Relaxed structures: LuScO3

Films of LuScO3 with (11-20) faces were cut to different thicknesses. Each has the bulk's composition, and bare surfaces. Indices refer to the conventional cell of the ordered crystal (P63/mmc). The in-plane lattice was held at the bulk's, and all atoms relaxed.

LuScO3 (P63/mmc), relaxed in PBEsol (VASP):
{"group": "P6_3/mmc", "cell": {"a": 3.501, "c": 12.248}, "sites": [["Lu", "2a", 0, 0, 0], ["O", "2b", 0, 0, 0.25], ["O", "4f", "1/3", "2/3", 0.0815], ["Sc", "2c", "1/3", "2/3", 0.25]]}

LuScO3 (P63/mmc), relaxed in r2SCAN (VASP):
{"group": "P6_3/mmc", "cell": {"a": 3.52, "c": 12.31}, "sites": [["Lu", "2a", 0, 0, 0], ["O", "2b", 0, 0, 0.25], ["O", "4f", "1/3", "2/3", 0.0815], ["Sc", "2c", "1/3", "2/3", 0.25]]}

The (11-20) surface of LuScO3 (P63/mmc), 3.5 Å film, relaxed in HSE06 (VASP):
20
Lattice="12.3316 0 0 0 6.0984 0 0 0 14.7506" pbc="T T F"
O 7.175 1.344 6.319
O 11.323 1.344 6.319
O 1.009 4.754 6.319
O 5.157 4.754 6.319
Sc 9.249 1.493 6.467
Sc 3.083 4.605 6.467
O 3.083 2.712 6.741
O 9.249 3.387 6.741
Lu 0 3.049 7.138
Lu 6.166 3.049 7.138
Lu 0 0 7.612
Lu 6.166 0 7.612
O 9.249 0.337 8.01
O 3.083 5.761 8.01
Sc 3.083 1.556 8.283
Sc 9.249 4.542 8.283
O 1.009 1.705 8.431
O 5.157 1.705 8.431
O 7.175 4.393 8.431
O 11.323 4.393 8.431

The (11-20) surface of LuScO3 (P63/mmc), 3.5 Å film, relaxed in PBEsol (VASP):
20
Lattice="12.2486 0 0 0 6.0641 0 0 0 14.7506" pbc="T T F"
O 7.118 1.335 6.313
O 11.255 1.335 6.313
O 0.993 4.729 6.313
O 5.131 4.729 6.313
Sc 9.186 1.485 6.459
Sc 3.062 4.579 6.459
O 3.062 2.687 6.739
O 9.186 3.377 6.739
Lu 0 3.032 7.145
Lu 6.124 3.032 7.145
Lu 0 0 7.606
Lu 6.124 0 7.606
O 9.186 0.345 8.012
O 3.062 5.719 8.012
Sc 3.062 1.547 8.291
Sc 9.186 4.517 8.291
O 0.993 1.697 8.438
O 5.131 1.697 8.438
O 7.118 4.367 8.438
O 11.255 4.367 8.438

The (11-20) surface of LuScO3 (P63/mmc), 3.5 Å film, relaxed in r2SCAN (VASP):
20
Lattice="12.3106 0 0 0 6.0975 0 0 0 14.7506" pbc="T T F"
O 7.155 1.337 6.313
O 11.311 1.337 6.313
O 0.999 4.76 6.313
O 5.156 4.76 6.313
Sc 9.233 1.484 6.455
Sc 3.078 4.613 6.455
O 3.078 2.711 6.735
O 9.233 3.387 6.735
Lu 0 3.049 7.134
Lu 6.155 3.049 7.134
Lu 0 0 7.617
Lu 6.155 0 7.617
O 9.233 0.338 8.016
O 3.078 5.759 8.016
Sc 3.078 1.565 8.296
Sc 9.233 4.533 8.296
O 0.999 1.711 8.438
O 5.156 1.711 8.438
O 7.155 4.386 8.438
O 11.311 4.386 8.438

The (11-20) surface of LuScO3 (P63/mmc), 5.3 Å film, relaxed in HSE06 (VASP):
30
Lattice="12.3316 0 0 0 6.0984 0 0 0 16.5011" pbc="T T F"
O 7.214 1.159 6.496
O 11.283 1.159 6.496
Sc 9.249 1.294 6.55
Sc 3.083 4.804 6.55
O 1.049 4.939 6.496
O 5.117 4.939 6.496
O 3.083 2.875 6.556
Lu 0 3.049 6.647
Lu 6.166 3.049 6.647
O 9.249 3.224 6.556
Lu 0 0 8.251
Lu 6.166 0 8.251
O 9.249 0.176 8.251
Sc 3.083 1.867 8.251
O 0.969 2.03 8.251
O 5.197 2.03 8.251
O 7.135 4.068 8.251
O 11.362 4.068 8.251
Sc 9.249 4.231 8.251
O 3.083 5.922 8.251
O 3.083 2.875 9.945
Lu 0 3.049 9.854
Lu 6.166 3.049 9.854
O 9.249 3.224 9.945
O 7.214 1.159 10.005
O 11.283 1.159 10.005
Sc 9.249 1.294 9.951
Sc 3.083 4.804 9.951
O 1.049 4.939 10.005
O 5.117 4.939 10.005

The (11-20) surface of LuScO3 (P63/mmc), 5.3 Å film, relaxed in PBEsol (VASP):
30
Lattice="12.2486 0 0 0 6.0641 0 0 0 16.5011" pbc="T T F"
O 7.155 1.143 6.508
O 11.218 1.143 6.508
Sc 9.186 1.282 6.548
Sc 3.062 4.783 6.548
O 1.03 4.921 6.508
O 5.094 4.921 6.508
O 3.062 2.855 6.557
O 9.186 3.209 6.557
Lu 0 3.032 6.66
Lu 6.124 3.032 6.66
Lu 0 0 8.251
Lu 6.124 0 8.251
O 9.186 0.182 8.251
Sc 3.062 1.853 8.251
O 0.962 2.024 8.251
O 5.162 2.024 8.251
O 7.087 4.04 8.251
O 11.286 4.04 8.251
Sc 9.186 4.211 8.251
O 3.062 5.882 8.251
Lu 0 3.032 9.841
Lu 6.124 3.032 9.841
O 3.062 2.855 9.944
O 9.186 3.209 9.944
O 7.155 1.143 9.993
O 11.218 1.143 9.993
Sc 9.186 1.282 9.953
Sc 3.062 4.783 9.953
O 1.03 4.921 9.993
O 5.094 4.921 9.993

The (11-20) surface of LuScO3 (P63/mmc), 5.3 Å film, relaxed in r2SCAN (VASP):
30
Lattice="12.3106 0 0 0 6.0975 0 0 0 16.5011" pbc="T T F"
O 7.192 1.152 6.502
O 11.274 1.152 6.502
Sc 9.233 1.284 6.538
O 3.078 2.874 6.545
O 9.233 3.223 6.545
Sc 3.078 4.814 6.538
O 1.037 4.946 6.502
O 5.119 4.946 6.502
Lu 0 3.049 6.646
Lu 6.155 3.049 6.646
Lu 0 0 8.251
Lu 6.155 0 8.251
O 9.233 0.178 8.251
Sc 3.078 1.868 8.251
O 0.968 2.034 8.251
O 5.188 2.034 8.251
O 7.123 4.063 8.251
O 11.343 4.063 8.251
Sc 9.233 4.229 8.251
O 3.078 5.92 8.251
Lu 0 3.049 9.855
Lu 6.155 3.049 9.855
O 7.192 1.152 9.999
O 11.274 1.152 9.999
Sc 9.233 1.284 9.963
O 3.078 2.874 9.957
O 9.233 3.223 9.957
Sc 3.078 4.814 9.963
O 1.037 4.946 9.999
O 5.119 4.946 9.999

The (11-20) surface of LuScO3 (P63/mmc), 7.0 Å film, relaxed in HSE06 (VASP):
40
Lattice="12.3316 0 0 0 6.0984 0 0 0 18.2517" pbc="T T F"
O 7.209 1.168 6.451
O 11.289 1.168 6.451
Sc 9.249 1.277 6.523
Sc 3.083 4.821 6.523
O 1.043 4.931 6.451
O 5.123 4.931 6.451
O 3.083 2.904 6.579
O 9.249 3.194 6.579
Lu 0 3.049 6.778
Lu 6.166 3.049 6.778
Lu 0 0 8.036
Lu 6.166 0 8.036
O 9.249 0.144 8.209
Sc 3.083 1.893 8.248
Sc 9.249 4.205 8.248
O 3.083 5.954 8.209
O 0.993 2.004 8.308
O 5.173 2.004 8.308
O 7.158 4.094 8.308
O 11.339 4.094 8.308
O 7.158 1.045 9.944
O 11.339 1.045 9.944
O 0.993 5.054 9.944
O 5.173 5.054 9.944
Sc 9.249 1.156 10.004
O 3.083 2.905 10.042
O 9.249 3.194 10.042
Sc 3.083 4.943 10.004
Lu 0 3.049 10.216
Lu 6.166 3.049 10.216
Lu 0 0 11.474
Lu 6.166 0 11.474
O 9.249 0.145 11.672
Sc 3.083 1.772 11.728
Sc 9.249 4.327 11.728
O 3.083 5.953 11.672
O 1.043 1.881 11.8
O 5.123 1.881 11.8
O 7.209 4.217 11.8
O 11.289 4.217 11.8

The (11-20) surface of LuScO3 (P63/mmc), 7.0 Å film, relaxed in PBEsol (VASP):
40
Lattice="12.2486 0 0 0 6.0641 0 0 0 18.2517" pbc="T T F"
O 7.148 1.157 6.46
O 11.225 1.157 6.46
Sc 9.186 1.267 6.52
Sc 3.062 4.797 6.52
O 1.024 4.907 6.46
O 5.1 4.907 6.46
O 3.062 2.883 6.588
O 9.186 3.181 6.588
Lu 0 3.032 6.803
Lu 6.124 3.032 6.803
Lu 0 0 8.034
Lu 6.124 0 8.034
O 9.186 0.152 8.207
O 3.062 5.912 8.207
Sc 3.062 1.875 8.255
O 0.983 1.994 8.323
O 5.142 1.994 8.323
O 7.107 4.07 8.323
O 11.266 4.07 8.323
Sc 9.186 4.189 8.255
O 7.107 1.038 9.929
O 11.266 1.038 9.929
O 0.983 5.026 9.929
O 5.142 5.026 9.929
Sc 9.186 1.157 9.997
O 3.062 2.88 10.044
O 9.186 3.184 10.044
Sc 3.062 4.907 9.997
Lu 0 3.032 10.218
Lu 6.124 3.032 10.218
Lu 0 0 11.448
Lu 6.124 0 11.448
O 9.186 0.149 11.664
Sc 3.062 1.765 11.732
Sc 9.186 4.299 11.732
O 3.062 5.915 11.664
O 1.024 1.875 11.792
O 5.1 1.875 11.792
O 7.148 4.189 11.792
O 11.225 4.189 11.792

The (11-20) surface of LuScO3 (P63/mmc), 7.0 Å film, relaxed in r2SCAN (VASP):
40
Lattice="12.3106 0 0 0 6.0975 0 0 0 18.2517" pbc="T T F"
O 7.186 1.163 6.449
O 11.28 1.163 6.449
O 1.03 4.935 6.449
O 5.125 4.935 6.449
Sc 9.233 1.264 6.504
Sc 3.078 4.833 6.504
O 3.078 2.907 6.568
O 9.233 3.191 6.568
Lu 0 3.049 6.778
Lu 6.155 3.049 6.778
Lu 0 0 8.034
Lu 6.155 0 8.034
O 9.233 0.141 8.201
Sc 3.078 1.899 8.248
Sc 9.233 4.199 8.248
O 3.078 5.956 8.201
O 0.988 2.008 8.313
O 5.168 2.008 8.313
O 7.143 4.09 8.313
O 11.323 4.09 8.313
O 7.143 1.041 9.939
O 11.323 1.041 9.939
O 0.988 5.057 9.939
O 5.168 5.057 9.939
Sc 9.233 1.15 10.003
Sc 3.078 4.947 10.003
O 3.078 2.907 10.051
O 9.233 3.19 10.051
Lu 0 3.049 10.217
Lu 6.155 3.049 10.217
Lu 0 0 11.474
Lu 6.155 0 11.474
O 9.233 0.142 11.684
Sc 3.078 1.785 11.748
Sc 9.233 4.313 11.748
O 3.078 5.956 11.684
O 1.03 1.886 11.803
O 5.125 1.886 11.803
O 7.186 4.212 11.803
O 11.28 4.212 11.803
